Relaxed structures: SmPtSi3

Biaxial strain was applied to SmPtSi3 in the (001) plane. Positive strain is tensile. Indices refer to the conventional cell of the ordered crystal (I4mm). The atoms and the rest of the lattice relaxed, so that the only stress is the imposed one.

SmPtSi3 (I4mm), -0.5% biaxial strain in the (001) plane, spin-polarized, relaxed in PBE (VASP):
{"group": "I4mm", "cell": {"a": 4.283, "c": 9.776}, "sites": [["Pt", "2a", 0, 0, 0.7749], ["Si", "2a", 0, 0, 0.0209], ["Si", "4b", 0, 0.5, 0.1606], ["Sm", "2a", 0, 0, 0.4253]]}

SmPtSi3 (I4mm), -1% biaxial strain in the (001) plane, spin-polarized, relaxed in PBE (VASP):
{"group": "I4mm", "cell": {"a": 4.262, "c": 9.821}, "sites": [["Pt", "2a", 0, 0, 0.7754], ["Si", "2a", 0, 0, 0.0201], ["Si", "4b", 0, 0.5, 0.1604], ["Sm", "2a", 0, 0, 0.426]]}

SmPtSi3 (I4mm), -1.5% biaxial strain in the (001) plane, spin-polarized, relaxed in PBE (VASP):
{"group": "I4mm", "cell": {"a": 4.24, "c": 9.864}, "sites": [["Pt", "2a", 0, 0, 0.7758], ["Si", "2a", 0, 0, 0.0195], ["Si", "4b", 0, 0.5, 0.1601], ["Sm", "2a", 0, 0, 0.4267]]}

SmPtSi3 (I4mm), -1.5% biaxial strain in the (001) plane, other dimensions held, spin-polarized, relaxed in PBE (VASP):
{"group": "I4mm", "cell": {"a": 4.24, "c": 9.732}, "sites": [["Pt", "2a", 0, 0, 0.7757], ["Si", "2a", 0, 0, 0.0208], ["Si", "4b", 0, 0.5, 0.1601], ["Sm", "2a", 0, 0, 0.4254]]}
